Relaxed structures from a DFT study of Ge on Ti's site in BaTiO3 (P4mm)

They can include metastable forms and reference structures, such as a clean host or a free molecule. Learned potentials proposed many of the starting structures, and made any amorphous part.

A periodic cell (Ba12GeO36Ti11), relaxed in r2SCAN:
60
Lattice="-3.972 -7.944 -4.1134 3.972 -7.944 4.1134 -7.944 3.972 4.1134" pbc="T T T"
Ti -5.96 -5.959 -2.151
O -1.983 -11.903 -2.011
O -3.971 -9.925 -2.007
O -5.95 -7.947 -1.999
O -1.984 -7.899 -2.005
O -7.924 -5.959 -2.014
O -3.923 -5.956 -2.004
O -1.981 -4.019 -2.003
Ba -3.974 -7.943 -0.026
O -1.983 -5.956 0.048
Ba -7.959 -3.955 -0.02
Ba -3.976 -3.972 -0.025
O -1.981 -13.903 0.116
O -5.961 -9.932 0.133
O -1.98 -9.928 0.109
O -5.954 -5.952 0.11
O -9.926 -5.95 0.122
O -5.962 -1.981 0.119
O -1.986 -1.988 0.116
Ti -1.998 -5.966 1.932
Ti -5.961 -9.932 1.987
Ti -1.997 -9.94 1.951
Ti -9.936 -5.951 1.965
Ti -5.971 -5.96 1.952
Ge -9.935 -1.99 1.993
Ti -5.978 -1.986 1.961
Ti -1.997 -1.987 1.956
O -5.953 -11.924 2.109
O -1.976 -11.915 2.112
O -7.95 -9.93 2.101
O -3.961 -9.929 2.099
O 0.009 -9.936 2.104
O 1.99 -7.957 2.102
O -5.956 -7.936 2.109
O -1.978 -7.937 2.099
O -7.937 -5.952 2.107
O -3.958 -5.957 2.092
O -0.001 -5.958 2.093
O -5.96 -3.966 2.117
O -1.982 -3.979 2.103
O -7.994 -1.985 2.109
O -3.985 -1.985 2.107
O -5.958 0.001 2.116
Ba -7.933 -11.895 4.101
Ba -7.938 -7.964 4.098
Ba -3.983 -7.959 4.091
Ba -0.003 -7.944 4.087
Ba -7.953 -3.972 4.085
Ba -3.968 -3.973 4.082
Ba -0.003 -3.971 4.088
Ba -7.952 0.003 4.085
Ba -3.97 0.003 4.085
O -5.957 -9.927 4.225
O -5.954 -5.965 4.232
O -1.982 -5.961 4.216
O -5.963 -1.984 4.225
Ti -5.965 -5.976 6.074
Ti -1.998 -5.958 6.061
Ti -5.96 -1.992 6.069
O -3.965 -5.963 6.219

A periodic cell (Ba12GeO36Ti11, charge +2), relaxed in r2SCAN:
60
Lattice="-3.972 -7.944 -4.1134 3.972 -7.944 4.1134 -7.944 3.972 4.1134" pbc="T T T"
Ti -6.164 -5.989 -2.113
O -1.985 -11.926 -2.008
O -3.962 -9.917 -1.976
O -5.949 -7.934 -1.966
O -2.361 -7.519 -1.985
O -3.48 -6.404 -1.974
O -7.962 -5.954 -2.006
O -2.018 -3.975 -2.018
Ba -0.031 -7.916 -0.03
Ba -7.946 -3.97 -0.041
Ba -3.945 -3.978 -0.004
O -5.972 -9.929 0.146
O -1.976 -9.919 0.065
Ba -4.021 -7.986 0.103
O -5.945 -5.943 0.066
O -5.935 -1.989 0.094
O -1.977 -1.984 0.135
O -1.95 -13.925 0.165
O -9.953 -5.932 0.162
O -1.929 -5.904 0.185
Ge -9.687 -1.75 1.795
Ti -2.004 -9.929 1.945
Ti -5.964 -5.939 1.942
Ti -5.88 -1.984 1.926
Ti -6.011 -9.957 1.99
Ti -9.957 -6.146 2.001
Ti -1.976 -5.92 1.971
Ti -1.95 -1.974 1.969
O -1.873 -11.986 2.113
O -5.967 -11.918 2.12
O -3.911 -9.968 2.078
O -7.95 -9.933 2.113
O 0.034 -9.934 2.09
O -1.96 -7.966 2.095
O 1.981 -7.954 2.091
O -5.994 -7.888 2.08
O -8.018 -5.851 2.098
O -3.985 -5.938 2.09
O -5.959 -3.954 2.095
O -1.967 -3.952 2.146
O -7.944 -1.999 2.092
O -3.979 -1.981 2.096
O -5.959 0.001 2.116
O 0.031 -5.957 2.151
Ba -3.928 -7.893 3.996
O -5.878 -9.843 4.11
Ba -0.016 -7.954 4.075
Ba -7.956 -7.943 4.062
Ba -3.976 -3.963 4.066
Ba -0.037 -3.98 4.119
Ba -7.947 0.001 4.093
Ba -3.985 -0.027 4.104
O -1.992 -5.956 4.245
O -5.97 -5.94 4.206
O -5.967 -1.994 4.246
Ti -6.011 -5.915 6.028
Ti -2.097 -5.975 6.07
Ti -5.986 -2.056 6.072
O -3.984 -5.971 6.206
Ba -3.996 -3.994 8.174

A periodic cell (Ba12GeO36Ti11, charge -2), relaxed in r2SCAN:
60
Lattice="-3.972 -7.944 -4.1134 3.972 -7.944 4.1134 -7.944 3.972 4.1134" pbc="T T T"
Ti -5.979 -5.987 -2.158
O -1.955 -11.96 -1.992
O -3.954 -9.969 -2.024
O -1.949 -8.134 -1.988
O -5.974 -7.935 -2.014
O -7.972 -5.927 -1.987
O -4.157 -5.911 -1.955
O -5.92 -9.904 0.028
Ba -3.963 -7.942 -0.037
Ba -11.902 -3.967 0.006
Ba -7.955 -3.968 -0.025
Ba -3.948 -3.987 -0.03
O -1.991 -13.899 0.081
O -1.947 -9.957 0.103
O -9.92 -5.991 0.074
O -5.982 -5.933 0.118
O -5.922 -1.997 0.081
O -1.965 -1.963 0.13
O -1.949 -5.947 0.221
Ti -5.938 -2.03 1.947
Ti -5.998 -9.969 2.027
Ti -2.022 -9.959 1.958
O -3.911 -9.898 2.044
Ti -9.935 -5.987 1.958
Ti -5.978 -5.994 1.962
Ti -2.015 -5.99 2.04
Ge -9.891 -1.963 2.024
Ti -1.988 -2.017 2.025
O -5.937 -11.9 2.061
O -2.007 -11.877 2.11
O 2.042 -11.763 2.117
O -7.919 -9.924 2.064
O 0.033 -9.9 2.097
O -5.929 -7.899 2.066
O -1.964 -7.935 2.136
O 2.023 -7.909 2.126
O -7.907 -5.996 2.109
O -3.952 -5.96 2.128
O 0.032 -5.959 2.128
O -5.921 -3.963 2.104
O -1.978 -3.965 2.138
O -7.796 -1.964 2.121
O -3.942 -1.989 2.114
O -5.92 0.018 2.092
O -5.893 -9.895 3.925
Ba -7.932 -7.965 4.109
Ba -3.976 -7.958 4.094
Ba 0.014 -7.962 4.099
Ba -7.963 -3.964 4.084
Ba -3.961 -3.967 4.099
Ba -0.006 -3.969 4.106
Ba -7.96 -0.008 4.091
Ba -3.954 -0.019 4.088
O -1.966 -5.968 4.212
O -5.948 -5.922 4.205
O -5.945 -1.988 4.229
Ti -1.987 -6 6.094
Ti -5.978 -5.933 6.084
Ti -5.991 -1.985 6.095
O -3.924 -5.911 6.22

A periodic cell (Ba12GeO36Ti11, charge +2), relaxed in r2SCAN:
60
Lattice="-3.972 -7.944 -4.1134 3.972 -7.944 4.1134 -7.944 3.972 4.1134" pbc="T T T"
O -3.553 -5.952 -2.429
Ti -6.158 -5.955 -2.183
O -1.979 -11.878 -2.014
O -3.96 -9.894 -2.016
O -5.916 -7.89 -2.009
O -7.959 -5.937 -2.042
O -1.881 -7.914 -1.891
O -1.881 -4.004 -1.88
Ge -1.755 -5.965 -1.761
O -5.964 -9.925 0.024
Ba -3.954 -7.953 -0.016
Ba -7.97 -3.958 0.002
Ba -3.968 -3.961 -0.006
O -2.008 -13.891 0.094
O -5.908 -5.963 0.058
O -1.985 -5.965 0.05
O -9.917 -5.905 0.112
O -5.963 -1.989 0.123
O -1.987 -1.983 0.118
O -2.008 -9.932 0.157
Ti -6.001 -9.934 1.812
Ti -5.966 -5.957 1.923
Ti -1.963 -1.984 1.949
Ti -2.016 -9.944 1.987
Ti -9.923 -5.912 1.958
Ti -5.9 -1.987 1.965
O -1.944 -11.961 2.13
O -5.961 -11.887 2.1
O 0.012 -9.968 2.119
O -7.932 -9.928 2.081
O -5.947 -7.99 2.105
O 1.989 -7.954 2.105
O -1.985 -7.95 2.119
O -7.9 -5.959 2.072
O -3.949 -5.977 2.081
Ti -1.99 -5.969 2.075
O -0.018 -5.958 2.096
O -5.934 -3.985 2.096
O -1.985 -3.969 2.095
O -7.918 -1.987 2.105
O -3.977 -1.969 2.094
O -5.947 0.031 2.093
O -4.01 -9.949 2.15
Ba -7.998 -7.885 4.041
Ba 0.005 -3.958 4.05
Ba -4.016 -7.962 4.102
Ba -0.01 -7.966 4.061
Ba -4.024 -3.996 4.076
Ba -4.01 0.021 4.089
O -2.007 -5.955 4.164
Ba -7.88 -4.025 4.157
O -5.956 -1.982 4.228
Ba -7.875 0.03 4.162
O -5.947 -6.011 4.255
O -6.41 -9.922 4.679
Ti -5.999 -6.031 6.097
Ti -2.083 -5.962 6.057
Ti -5.954 -2.007 6.076
O -3.942 -5.955 6.204
Ba -4.021 -4.016 8.164

A periodic cell (Ba26GeO78Ti25), relaxed in r2SCAN:
130
Lattice="11.9159 3.972 0 0 11.9159 -4.1134 3.972 0 12.3402" pbc="T T T"
Ti 1.981 9.939 -2.154
Ti 5.952 9.928 -2.157
Ti 9.925 9.925 -2.158
Ti 9.923 13.903 -2.157
O 5.956 7.946 -2.005
O 1.985 7.959 -2.008
O 3.969 9.936 -2.003
O 7.943 9.932 -2.006
O 11.917 9.934 -2.006
O 5.951 11.921 -2.004
O 9.927 11.919 -2.005
O 1.986 11.964 -2.002
O 7.93 13.905 -2.01
O 11.917 13.909 -2.004
Ba 3.947 3.954 -0.022
Ba 7.94 3.972 -0.029
Ba 3.968 7.942 -0.029
Ba 7.942 7.941 -0.029
Ba 11.935 7.924 -0.02
Ba 3.972 11.915 -0.034
Ba 7.938 11.915 -0.029
Ba 11.915 11.914 -0.029
O 1.985 1.985 0.106
O 5.948 1.986 0.12
O 1.985 5.953 0.118
O 5.956 5.957 0.118
O 9.935 5.957 0.121
O 1.985 9.932 0.113
O 5.955 9.929 0.117
O 9.929 9.927 0.115
O 9.925 13.901 0.113
Ge 1.981 1.983 1.973
Ti 5.941 1.983 1.958
Ti 1.981 5.939 1.956
Ti 5.95 5.957 1.957
Ti 9.933 5.955 1.96
Ti 1.982 9.924 1.955
Ti 5.952 9.928 1.958
Ti 9.926 9.927 1.955
Ti 9.925 13.9 1.955
O 3.922 1.987 2.108
O 1.986 3.923 2.109
O 5.952 3.97 2.109
O 9.931 3.975 2.112
O 3.97 5.952 2.108
O 7.957 5.957 2.104
O 11.965 5.958 2.11
O 1.986 7.931 2.102
O 5.957 7.942 2.11
O 9.934 7.941 2.109
O 3.97 9.928 2.108
O 7.945 9.928 2.108
O 11.92 9.924 2.108
O 5.955 11.918 2.111
O 9.931 11.915 2.106
O 11.92 13.9 2.106
Ba 3.972 3.97 4.08
Ba 7.939 3.971 4.086
Ba 11.911 3.972 4.079
Ba 3.966 7.941 4.085
Ba 7.945 7.944 4.085
Ba 11.91 7.942 4.079
Ba 3.966 11.92 4.083
Ba 7.941 11.917 4.086
Ba 11.913 11.912 4.085
O 1.984 1.986 4.173
O 5.951 1.985 4.226
O 5.958 5.959 4.228
O 9.931 5.957 4.224
O 5.954 9.927 4.225
O 9.929 9.93 4.229
O 13.9 9.924 4.224
O 9.932 13.901 4.222
O 13.899 13.903 4.226
Ti 13.895 5.955 6.043
Ti 5.952 1.983 6.068
Ti 5.95 5.96 6.071
Ti 9.921 5.957 6.068
Ti 5.95 9.931 6.068
Ti 9.923 9.93 6.07
Ti 13.895 9.928 6.067
Ti 9.923 13.899 6.063
Ti 13.896 13.906 6.07
O 3.964 1.985 6.207
O 7.943 1.985 6.219
O 5.955 3.971 6.223
O 9.931 3.973 6.22
O 13.901 3.977 6.205
O 3.97 5.956 6.221
O 7.944 5.958 6.22
O 11.923 5.957 6.206
O 5.955 7.945 6.223
O 9.93 7.942 6.224
O 13.901 7.935 6.206
O 3.97 9.931 6.222
O 7.943 9.93 6.222
O 11.918 9.928 6.222
O 5.955 11.911 6.213
O 9.93 11.917 6.223
O 13.901 11.915 6.218
O 11.916 13.903 6.222
Ba 3.967 3.965 8.196
Ba 7.939 3.968 8.199
Ba 11.915 3.974 8.195
Ba 3.966 7.947 8.2
Ba 7.941 7.947 8.199
Ba 11.916 7.94 8.195
Ba 7.92 11.932 8.207
Ba 11.914 11.917 8.198
O 5.955 5.962 8.338
O 9.931 5.957 8.339
O 13.896 5.957 8.33
O 5.955 9.937 8.348
O 9.929 9.931 8.343
O 13.9 9.925 8.34
O 13.898 13.905 8.344
O 5.952 1.985 8.351
Ti 5.951 1.983 10.203
Ti 5.952 5.955 10.179
Ti 9.924 5.955 10.182
Ti 13.896 5.956 10.173
O 3.965 1.986 10.326
O 7.948 1.986 10.323
O 5.956 3.979 10.323
O 9.928 3.972 10.335
O 13.9 3.974 10.334
O 7.943 5.962 10.334
O 11.916 5.959 10.336
O 13.901 7.944 10.335
Ba 3.988 0.018 12.322

A periodic cell (Ba26GeO78Ti25, charge +2), relaxed in r2SCAN:
130
Lattice="11.9159 3.972 0 0 11.9159 -4.1134 3.972 0 12.3402" pbc="T T T"
Ti 5.966 9.949 -2.15
Ti 9.924 9.917 -2.157
Ti 1.951 9.745 -2.122
Ti 9.956 13.889 -2.146
O 1.976 7.95 -2.014
O 5.91 7.976 -2.004
O 7.919 9.937 -2.003
O 11.913 9.931 -1.999
O 3.87 10.053 -1.986
O 5.952 11.929 -1.998
O 9.921 11.924 -1.99
O 7.925 13.908 -2.004
O 11.906 13.916 -1.973
Ba 4.029 4.014 -0.111
Ba 7.932 3.96 -0.06
Ba 11.882 7.939 -0.052
O 2.063 2.062 -0.008
Ba 7.918 7.945 -0.038
Ba 3.97 7.956 -0.03
Ba 3.963 11.945 0.003
Ba 7.934 11.906 -0.013
Ba 11.872 11.901 -0.006
O 5.964 1.986 0.111
O 1.979 5.956 0.103
O 5.946 5.965 0.122
O 5.942 9.928 0.118
O 9.921 9.902 0.134
O 1.966 9.96 0.083
O 9.909 13.882 0.143
O 9.952 5.932 0.166
Ge 2.224 2.219 1.78
Ti 6.035 1.989 1.945
Ti 1.935 6.03 1.937
Ti 9.72 5.913 2.005
Ti 5.847 5.956 1.959
Ti 5.934 9.922 1.957
Ti 9.908 9.916 1.973
Ti 1.972 9.973 1.956
Ti 9.897 13.881 1.988
O 1.585 0.443 2.127
O 3.955 1.955 2.104
O 1.952 3.949 2.104
O 5.946 3.968 2.11
O 9.927 3.972 2.149
O 12.384 5.526 2.127
O 3.964 5.937 2.1
O 7.927 5.952 2.108
O 10.039 7.848 2.135
O 1.986 7.913 2.083
O 5.942 7.926 2.113
O 3.961 9.912 2.097
O 7.961 9.87 2.111
O 11.929 9.913 2.107
O 5.958 11.889 2.11
O 9.925 11.875 2.117
O 7.945 13.88 2.123
O 11.923 13.874 2.113
O 13.898 15.856 2.127
Ba 7.918 3.946 4.127
Ba 3.976 3.975 4.12
Ba 3.959 7.943 4.093
Ba 7.924 7.942 4.108
Ba 11.932 7.927 4.118
Ba 3.967 11.907 4.094
Ba 7.931 11.897 4.085
Ba 11.907 11.906 4.09
O 5.946 1.98 4.246
Ba 11.86 3.931 4.215
O 9.952 5.943 4.196
O 5.95 5.955 4.231
O 5.95 9.919 4.229
O 9.929 9.907 4.222
O 13.9 9.916 4.225
O 9.938 13.885 4.209
O 13.896 13.886 4.21
O 2.024 2.021 4.329
Ti 9.918 13.884 6.049
Ti 13.881 13.888 6.047
Ti 5.936 1.977 6.091
Ti 5.943 5.953 6.076
Ti 9.92 5.959 6.075
Ti 13.898 5.982 6.111
Ti 5.942 9.909 6.065
Ti 9.925 9.918 6.058
Ti 13.892 9.921 6.064
O 5.957 3.966 6.225
O 9.922 3.962 6.232
O 3.969 5.954 6.22
O 7.949 5.957 6.207
O 11.9 5.955 6.239
O 5.954 7.946 6.23
O 9.924 7.937 6.214
O 3.968 9.923 6.21
O 7.938 9.924 6.219
O 11.909 9.918 6.214
O 5.957 11.918 6.216
O 9.925 11.911 6.214
O 13.895 11.913 6.218
O 11.92 13.897 6.212
O 3.986 1.974 6.267
O 13.9 7.956 6.261
Ba 15.854 15.861 8.146
Ba 3.966 3.961 8.203
Ba 7.943 3.961 8.187
Ba 11.902 3.969 8.211
Ba 3.948 7.923 8.177
Ba 7.943 7.938 8.184
Ba 11.903 7.95 8.206
Ba 7.958 11.893 8.165
Ba 11.918 11.909 8.187
O 5.95 5.96 8.333
O 9.922 5.972 8.33
O 5.96 1.976 8.35
O 13.889 5.957 8.358
O 9.909 9.936 8.355
O 13.891 9.934 8.355
O 5.926 9.964 8.383
O 13.898 13.902 8.363
Ti 5.957 1.941 10.192
Ti 5.949 5.861 10.168
Ti 13.896 5.949 10.183
Ti 9.927 5.968 10.165
O 3.967 1.991 10.332
O 7.965 1.988 10.298
O 5.957 3.994 10.299
O 9.934 3.984 10.311
O 13.885 3.972 10.324
O 7.932 5.973 10.324
O 11.901 5.98 10.342
O 13.889 7.951 10.345

A periodic cell (Ba26GeO78Ti25, charge +2), relaxed in r2SCAN:
130
Lattice="11.9159 3.972 0 0 11.9159 -4.1134 3.972 0 12.3402" pbc="T T T"
Ti 9.915 9.932 -2.169
Ti 5.952 9.931 -2.15
Ti 2.006 9.961 -2.118
Ti 9.959 13.888 -2.14
O 1.992 7.944 -1.991
O 5.961 7.938 -2.002
O 3.989 9.919 -1.981
O 7.952 9.934 -2.006
O 11.915 9.942 -2.011
O 5.973 11.919 -1.988
O 9.932 11.931 -1.999
O 7.952 13.926 -1.99
O 11.925 13.92 -1.986
O 2.078 11.943 -1.88
Ba 7.919 3.955 -0.052
Ba 7.918 7.955 -0.052
Ba 11.856 8.007 -0.064
Ba 3.951 3.967 -0.005
Ba 3.962 7.933 -0.02
Ba 7.951 11.902 -0.016
Ba 11.924 11.902 -0.016
O 5.959 1.985 0.135
O 5.936 5.945 0.125
O 9.902 5.956 0.095
O 1.989 9.905 0.141
O 5.969 9.916 0.136
O 9.918 9.927 0.134
Ba 4.024 11.864 0.052
O 9.933 13.896 0.118
O 1.989 5.922 0.157
O 1.517 1.985 0.56
O 12.322 5.958 1.673
Ti 9.737 5.955 1.937
Ti 6.026 1.984 1.974
Ti 1.955 5.908 1.998
Ti 5.862 5.949 1.962
Ti 1.984 9.885 1.978
Ti 5.96 9.908 1.975
Ti 9.916 9.928 1.972
Ti 9.929 13.896 1.956
O 3.993 1.985 2.111
O 5.965 3.978 2.127
O 9.986 4.025 2.12
O 3.979 5.965 2.132
O 7.934 5.957 2.095
O 1.984 7.922 2.128
O 5.967 7.934 2.125
O 9.988 7.886 2.118
O 3.978 9.915 2.126
O 7.962 9.899 2.127
O 11.923 9.901 2.13
O 5.973 11.907 2.12
O 9.935 11.898 2.116
O 7.951 13.896 2.106
O 11.913 13.896 2.116
O 2.079 3.939 2.236
Ge 2.208 1.979 2.36
Ba 11.928 3.937 4.127
Ba 7.949 3.971 4.109
Ba 3.973 7.946 4.11
Ba 7.942 7.95 4.111
Ba 11.922 7.97 4.129
Ba 3.962 11.883 4.09
Ba 7.951 11.898 4.093
Ba 11.903 11.912 4.099
O 1.972 1.982 4.178
O 5.967 1.983 4.228
Ba 4.022 4.006 4.171
O 5.969 5.969 4.245
O 10.002 5.958 4.18
O 9.926 9.926 4.241
O 13.892 13.889 4.227
O 5.965 9.936 4.252
O 13.908 9.941 4.253
O 9.895 13.895 4.253
Ti 5.977 1.979 6.065
Ti 5.961 5.966 6.085
Ti 9.936 5.962 6.052
Ti 5.954 9.929 6.087
Ti 9.918 9.937 6.086
Ti 13.894 9.94 6.088
Ti 9.911 13.898 6.089
Ti 13.884 13.888 6.064
O 3.962 1.981 6.216
O 5.974 3.974 6.232
O 9.937 3.972 6.214
O 13.903 3.979 6.23
Ti 13.907 5.944 6.201
O 3.984 5.966 6.236
O 7.972 5.961 6.202
O 11.933 5.956 6.216
O 9.935 7.938 6.22
O 13.908 7.93 6.23
O 5.97 7.952 6.247
O 3.968 9.919 6.221
O 7.94 9.938 6.239
O 11.915 9.928 6.226
O 9.912 11.918 6.24
O 13.898 11.918 6.235
O 11.902 13.895 6.223
O 5.944 11.95 6.26
Ba 3.966 3.997 8.201
Ba 7.958 3.984 8.197
Ba 11.894 3.954 8.209
Ba 3.984 7.951 8.215
Ba 7.947 7.952 8.211
Ba 11.899 7.951 8.206
Ba 7.934 11.911 8.236
Ba 11.91 11.915 8.203
Ba 15.83 15.822 8.17
O 5.959 1.981 8.273
O 9.927 5.953 8.343
O 13.898 5.953 8.289
O 9.917 9.94 8.35
O 13.9 9.94 8.337
O 5.971 5.951 8.356
O 5.965 9.96 8.382
O 13.89 13.9 8.363
Ti 5.922 1.985 10.061
Ti 5.955 5.969 10.191
Ti 9.912 5.955 10.182
Ti 13.882 5.952 10.183
O 3.969 1.982 10.307
O 9.91 3.967 10.349
O 13.89 3.974 10.316
O 7.937 5.947 10.345
O 11.923 5.951 10.32
O 13.893 7.94 10.311
O 7.883 1.981 10.41
O 5.944 3.932 10.364

A periodic cell (Ba12GeO36Ti11, charge +2), relaxed in HSE06:
60
Lattice="-3.972 -7.944 -4.1134 3.972 -7.944 4.1134 -7.944 3.972 4.1134" pbc="T T T"
Ti -6.176 -5.979 -2.138
O -1.981 -11.926 -2.009
O -3.966 -9.922 -1.967
O -5.943 -7.938 -1.959
O -2.355 -7.475 -1.994
O -3.416 -6.393 -1.977
O -7.952 -5.949 -2.006
O -2 -3.984 -2.038
Ba -0.06 -7.907 -0.06
Ba -7.934 -3.981 -0.057
Ba -3.942 -3.988 -0.02
O -1.969 -9.923 0.089
Ba -4.02 -7.984 0.08
O -5.948 -5.941 0.093
O -5.925 -1.995 0.114
O -1.946 -13.938 0.175
O -5.968 -9.922 0.174
O -9.967 -5.94 0.174
O -1.969 -1.993 0.178
O -1.928 -5.901 0.264
Ge -9.668 -1.724 1.719
Ti -2.028 -9.904 1.926
Ti -5.955 -5.966 1.919
Ti -5.865 -2.014 1.905
Ti -6.063 -10.002 1.984
Ti -9.947 -6.168 1.975
Ti -1.983 -5.897 1.99
Ti -1.93 -1.973 1.968
O -1.858 -12.018 2.123
O -5.965 -11.898 2.125
O -3.865 -9.969 2.08
O -7.933 -9.929 2.118
O 0.068 -9.94 2.097
O -1.951 -7.984 2.106
O 1.99 -7.954 2.097
O -5.996 -7.841 2.083
O -3.993 -5.932 2.1
O -8.047 -5.847 2.103
O -5.974 -3.93 2.099
O -7.967 -1.985 2.076
O -3.996 -1.979 2.107
O -5.963 0.015 2.121
O 0.043 -5.959 2.178
O -1.969 -3.953 2.176
Ba -3.921 -7.892 3.959
O -5.866 -9.829 4.077
Ba -0.01 -7.963 4.077
Ba -7.975 -7.94 4.054
Ba -3.987 -3.956 4.051
Ba -0.038 -3.969 4.125
Ba -7.957 -0.007 4.077
Ba -3.98 -0.039 4.086
O -5.979 -5.929 4.222
O -1.999 -5.959 4.264
O -5.985 -1.997 4.283
Ti -6.033 -5.907 6.001
Ti -2.121 -6.014 6.061
Ti -6.027 -2.074 6.067
O -3.967 -5.963 6.209
Ba -4.003 -3.998 8.175

A periodic cell (Ba12GeO36Ti11), relaxed in HSE06:
60
Lattice="-3.972 -7.944 -4.1134 3.972 -7.944 4.1134 -7.944 3.972 4.1134" pbc="T T T"
Ti -5.972 -5.957 -2.172
O -1.982 -11.903 -2.002
O -3.963 -9.924 -1.998
O -5.95 -7.942 -1.996
O -1.982 -7.895 -1.994
O -7.922 -5.961 -2.007
O -3.916 -5.957 -1.996
O -1.979 -4.014 -1.993
Ba -3.975 -7.941 -0.048
Ba -7.972 -3.953 -0.031
Ba -3.975 -3.978 -0.048
O -1.981 -13.901 0.145
O -1.979 -9.927 0.135
O -5.955 -5.952 0.136
O -1.984 -5.958 0.095
O -5.965 -1.982 0.148
O -1.985 -1.989 0.142
O -5.961 -9.933 0.156
O -9.925 -5.951 0.154
Ti -2 -9.939 1.929
Ti -9.94 -5.961 1.945
Ti -5.978 -5.962 1.93
Ti -2.003 -5.965 1.918
Ti -5.971 -1.989 1.94
Ti -1.993 -1.984 1.933
Ti -5.969 -9.933 1.958
Ge -9.934 -1.987 1.96
O -5.953 -11.925 2.108
O -1.976 -11.912 2.114
O -7.948 -9.932 2.103
O -3.956 -9.931 2.1
O 0.014 -9.935 2.115
O -5.954 -7.934 2.106
O -1.978 -7.934 2.101
O 1.989 -7.949 2.111
O -7.933 -5.952 2.112
O -3.954 -5.955 2.097
O 0.003 -5.957 2.103
O -5.958 -3.964 2.12
O -1.98 -3.974 2.106
O -7.987 -1.986 2.116
O -3.973 -1.985 2.109
O -5.957 -0.002 2.122
Ba -7.926 -11.894 4.084
Ba -7.925 -7.969 4.081
Ba -3.996 -7.964 4.077
Ba -0.008 -7.942 4.067
Ba -7.952 -3.971 4.067
Ba -3.973 -3.974 4.068
Ba -0.01 -3.974 4.067
Ba -7.951 -0.003 4.068
Ba -3.977 -0.002 4.071
O -5.955 -9.929 4.234
O -5.951 -5.965 4.262
O -1.986 -5.962 4.252
O -5.962 -1.986 4.253
Ti -2.007 -5.96 6.045
Ti -5.965 -1.991 6.048
Ti -5.971 -5.963 6.054
O -3.962 -5.966 6.227

A periodic cell (Ba12GeO36Ti11, charge -2), relaxed in HSE06:
60
Lattice="-3.972 -7.944 -4.1134 3.972 -7.944 4.1134 -7.944 3.972 4.1134" pbc="T T T"
Ti -5.986 -6.019 -2.181
O -1.949 -11.986 -1.972
O -3.953 -9.977 -2.01
O -5.983 -7.941 -2.002
O -7.992 -5.919 -1.963
O -4.218 -5.886 -1.999
Ba -3.952 -7.93 -0.075
Ba -3.944 -4.02 -0.077
Ba -7.955 -3.996 -0.042
O -2.025 -13.915 0.096
O -5.913 -9.888 0.109
O -1.957 -9.946 0.131
O -5.97 -5.945 0.139
O -5.874 -2.007 0.09
O -1.971 -1.996 0.171
O -1.942 -5.92 0.324
Ti -9.975 -5.999 1.926
Ti -5.926 -2.059 1.909
Ge -9.838 -1.904 1.887
Ti -6.006 -9.977 2.01
Ti -2.034 -9.973 1.953
Ti -6.001 -6.017 1.954
Ti -2.005 -2.041 1.997
O -7.77 -1.931 2.04
O -5.924 -11.86 2.106
O -2.022 -11.854 2.113
O -7.883 -9.916 2.099
O -3.895 -9.882 2.083
O 0.058 -9.896 2.089
O -5.903 -7.884 2.094
O 2.034 -7.914 2.142
O -7.883 -6.019 2.108
Ti -2.039 -5.996 2.064
O -9.859 -4.232 2.087
O -5.923 -3.943 2.093
O -3.929 -1.987 2.136
O -5.908 0.027 2.085
O -1.957 -7.925 2.161
O 0.049 -5.96 2.152
O -3.946 -5.942 2.157
O -1.977 -3.937 2.189
O -5.886 -9.867 4.022
Ba -7.993 -3.953 4.048
Ba -7.959 -7.962 4.086
Ba 0.016 -7.973 4.078
Ba -3.958 -7.938 4.063
Ba -3.973 -3.96 4.111
Ba -0.016 -3.97 4.111
Ba -7.967 -0.017 4.06
Ba -3.968 -0.035 4.089
O -5.953 -5.882 4.199
O -5.967 1.909 4.196
O -1.961 -5.951 4.255
O -5.96 -1.994 4.254
Ti -5.99 -5.919 6.017
Ti -1.987 -6.035 6.092
Ti -6.033 -1.983 6.084
O -5.877 -7.774 6.158
O -3.919 -5.901 6.227
Ba -3.964 -3.977 8.205

A periodic cell (Ba12GeO36Ti11, charge +1, net moment 1 μB), relaxed in HSE06:
60
Lattice="-3.972 -7.944 -4.1134 3.972 -7.944 4.1134 -7.944 3.972 4.1134" pbc="T T T"
Ti -6.099 -5.973 -2.162
O -1.984 -11.891 -2.01
O -3.948 -9.913 -1.98
O -5.933 -7.941 -1.976
O -2.076 -7.687 -2.028
O -7.901 -5.962 -2.011
O -3.703 -6.044 -2.015
O -1.967 -4.015 -2.036
Ba -3.983 -7.943 0.004
Ba -7.953 -3.977 -0.044
Ba -3.952 -3.994 -0.036
O -1.971 -13.921 0.147
O -1.971 -9.921 0.112
O -9.941 -5.963 0.147
O -5.945 -5.947 0.116
O -5.941 -1.999 0.135
O -5.964 -9.923 0.171
O -1.953 -5.927 0.241
O -1.975 -2.002 0.164
Ge -9.812 -1.873 1.791
Ti -2.03 -9.919 1.926
Ti -9.952 -6.108 1.948
Ti -5.975 -5.964 1.923
Ti -5.918 -1.999 1.92
Ti -6.026 -9.954 1.986
Ti -2.004 -5.94 1.984
Ti -1.966 -1.988 1.954
O -1.905 -11.973 2.115
O -5.954 -11.925 2.116
O -3.903 -9.952 2.083
O -7.946 -9.931 2.11
O 0.056 -9.944 2.113
O -1.964 -7.978 2.123
O 1.992 -7.956 2.107
O -5.977 -7.893 2.09
O -7.988 -5.896 2.104
O -3.983 -5.946 2.121
O -5.967 -3.948 2.115
O -7.993 -1.973 2.072
O -3.982 -1.987 2.104
O -5.956 -0.005 2.122
O 0.034 -5.961 2.161
O -1.972 -3.953 2.16
Ba -3.964 -7.931 4.028
O -5.904 -9.869 4.094
Ba -7.963 -7.955 4.069
Ba -0.022 -7.96 4.078
Ba -3.986 -3.963 4.063
Ba -0.039 -3.968 4.101
Ba -7.99 -3.946 4.055
Ba -7.966 -0.028 4.065
Ba -3.98 -0.034 4.075
O -5.972 -5.948 4.25
O -1.993 -5.966 4.265
O -5.986 -2 4.276
Ti -6.025 -5.953 6.029
Ti -2.095 -5.978 6.064
Ti -6.009 -2.068 6.069
O -3.953 -5.967 6.221
Ba -3.974 -3.975 8.209
